Relaxed structures: GeIn2Te4

In GeIn2Te4, every In atom was replaced by Sc or Bi. Each began in the structure of GeIn2Te4, and the atoms and the lattice relaxed within its symmetry.

GeBi2Te4 (R3m), held on the lattice of GeIn2Te4, relaxed in r2SCAN+rVV10 (VASP):
{"group": "R3m", "cell": {"a": 4.207, "c": 40.981}, "sites": [["Bi", "3a", 0, 0, 0.4298], ["Bi", "3a", 0, 0, 0.9955], ["Ge", "3a", 0, 0, 0.5699], ["Te", "3a", 0, 0, 0.1396], ["Te", "3a", 0, 0, 0.2844], ["Te", "3a", 0, 0, 0.7115], ["Te", "3a", 0, 0, 0.8694]]}

GeBi2Te4 (R3m), held on the lattice of GeIn2Te4, relaxed in rev-vdW-DF2 (VASP):
{"group": "R3m", "cell": {"a": 4.24, "c": 40.404}, "sites": [["Bi", "3a", 0, 0, 0.0044], ["Bi", "3a", 0, 0, 0.5693], ["Ge", "3a", 0, 0, 0.4306], ["Te", "3a", 0, 0, 0.1321], ["Te", "3a", 0, 0, 0.2883], ["Te", "3a", 0, 0, 0.7165], ["Te", "3a", 0, 0, 0.8588]]}

GeBi2Te4 (R3m), held on the lattice of GeIn2Te4, relaxed in LDA (CP2K):
{"group": "R3m", "cell": {"a": 4.173, "c": 39.647}, "sites": [["Bi", "3a", 0, 0, 0.0046], ["Bi", "3a", 0, 0, 0.5692], ["Ge", "3a", 0, 0, 0.4303], ["Te", "3a", 0, 0, 0.1321], ["Te", "3a", 0, 0, 0.2884], ["Te", "3a", 0, 0, 0.7173], ["Te", "3a", 0, 0, 0.8582]]}
